Relaxed structures: Ni

In pure Ni, one Ni atom in 27 was replaced by Ga, Sn or Sb. All runs used one cell of 27 atoms, in which the atoms and the lattice relaxed.

Ni (Fm-3m), spin-polarized, relaxed in HISS (our DFT code) (doubtful):
{"group": "Fm-3m", "cell": {"a": 3.495}, "sites": [["Ni", "4a", 0, 0, 0]]}

Ga substituting for Ni in Ni (Fm-3m), 1 in 27, spin-polarized, relaxed in r2SCAN (our DFT code):
{"group": "Fm-3m", "cell": {"a": 10.455}, "sites": [["Ga", "4a", 0, 0, 0], ["Ni", "24e", 0, 0, 0.3334], ["Ni", "32f", 0.1668, 0.1668, 0.3332], ["Ni", "48h", 0, 0.1674, 0.1674]]}

Ga substituting for Ni in Ni (Fm-3m), 1 in 27, spin-polarized, relaxed in PBEsol (VASP):
{"group": "Fm-3m", "cell": {"a": 10.415}, "sites": [["Ga", "4a", 0, 0, 0], ["Ni", "24e", 0, 0, 0.3333], ["Ni", "32f", 0.1668, 0.1668, 0.3332], ["Ni", "48h", 0, 0.1675, 0.1675]]}

Ga substituting for Ni in Ni (Fm-3m), 1 in 27, spin-polarized, relaxed in LDA (our DFT code):
{"group": "Fm-3m", "cell": {"a": 10.3}, "sites": [["Ga", "4a", 0, 0, 0], ["Ni", "24e", 0, 0, 0.3333], ["Ni", "32f", 0.1668, 0.1668, 0.3332], ["Ni", "48h", 0, 0.1675, 0.1675]]}

Ga substituting for Ni in Ni (Fm-3m), 1 in 27, spin-polarized, relaxed in HSE06 (our DFT code) (doubtful):
{"group": "Fm-3m", "cell": {"a": 10.626}, "sites": [["Ga", "4a", 0, 0, 0], ["Ni", "24e", 0, 0, 0.3366], ["Ni", "32f", 0.1672, 0.1672, 0.3328], ["Ni", "48h", 0, 0.1671, 0.1671]]}

Ga substituting for Ni in Ni (Fm-3m), 1 in 27, spin-polarized, relaxed in HISS (our DFT code) (doubtful):
{"group": "Fm-3m", "cell": {"a": 10.667}, "sites": [["Ga", "4a", 0, 0, 0], ["Ni", "24e", 0, 0, 0.3375], ["Ni", "32f", 0.1637, 0.1637, 0.3363], ["Ni", "48h", 0, 0.1677, 0.1677]]}

Sn substituting for Ni in Ni (Fm-3m), 1 in 27, spin-polarized, relaxed in r2SCAN (our DFT code):
{"group": "Fm-3m", "cell": {"a": 10.542}, "sites": [["Ni", "24e", 0, 0, 0.3337], ["Ni", "32f", 0.1668, 0.1668, 0.3332], ["Ni", "48h", 0, 0.1703, 0.1703], ["Sn", "4a", 0, 0, 0]]}

Sn substituting for Ni in Ni (Fm-3m), 1 in 27, spin-polarized, relaxed in PBEsol (VASP):
{"group": "Fm-3m", "cell": {"a": 10.489}, "sites": [["Ni", "24e", 0, 0, 0.3336], ["Ni", "32f", 0.1668, 0.1668, 0.3332], ["Ni", "48h", 0, 0.1702, 0.1702], ["Sn", "4a", 0, 0, 0]]}

Sn substituting for Ni in Ni (Fm-3m), 1 in 27, spin-polarized, relaxed in LDA (our DFT code):
{"group": "Fm-3m", "cell": {"a": 10.374}, "sites": [["Ni", "24e", 0, 0, 0.3336], ["Ni", "32f", 0.1668, 0.1668, 0.3332], ["Ni", "48h", 0, 0.1702, 0.1702], ["Sn", "4a", 0, 0, 0]]}

Sn substituting for Ni in Ni (Fm-3m), 1 in 27, spin-polarized, relaxed in HSE06 (our DFT code) (doubtful):
{"group": "Fm-3m", "cell": {"a": 10.752}, "sites": [["Ni", "24e", 0, 0, 0.337], ["Ni", "32f", 0.164, 0.164, 0.336], ["Ni", "48h", 0, 0.1705, 0.1705], ["Sn", "4a", 0, 0, 0]]}

Sb substituting for Ni in Ni (Fm-3m), 1 in 27, spin-polarized, relaxed in r2SCAN (our DFT code):
{"group": "Fm-3m", "cell": {"a": 10.542}, "sites": [["Ni", "24e", 0, 0, 0.3342], ["Ni", "32f", 0.1668, 0.1668, 0.3332], ["Ni", "48h", 0, 0.1701, 0.1701], ["Sb", "4a", 0, 0, 0]]}

Sb substituting for Ni in Ni (Fm-3m), 1 in 27, spin-polarized, relaxed in PBEsol (VASP):
{"group": "Fm-3m", "cell": {"a": 10.486}, "sites": [["Ni", "24e", 0, 0, 0.334], ["Ni", "32f", 0.1669, 0.1669, 0.3331], ["Ni", "48h", 0, 0.17, 0.17], ["Sb", "4a", 0, 0, 0]]}

Sb substituting for Ni in Ni (Fm-3m), 1 in 27, spin-polarized, relaxed in LDA (our DFT code):
{"group": "Fm-3m", "cell": {"a": 10.372}, "sites": [["Ni", "24e", 0, 0, 0.334], ["Ni", "32f", 0.1669, 0.1669, 0.3331], ["Ni", "48h", 0, 0.17, 0.17], ["Sb", "4a", 0, 0, 0]]}

Sb substituting for Ni in Ni (Fm-3m), 1 in 27, spin-polarized, relaxed in HSE06 (our DFT code) (doubtful):
{"group": "Fm-3m", "cell": {"a": 10.765}, "sites": [["Ni", "24e", 0, 0, 0.3373], ["Ni", "32f", 0.164, 0.164, 0.336], ["Ni", "48h", 0, 0.1707, 0.1707], ["Sb", "4a", 0, 0, 0]]}
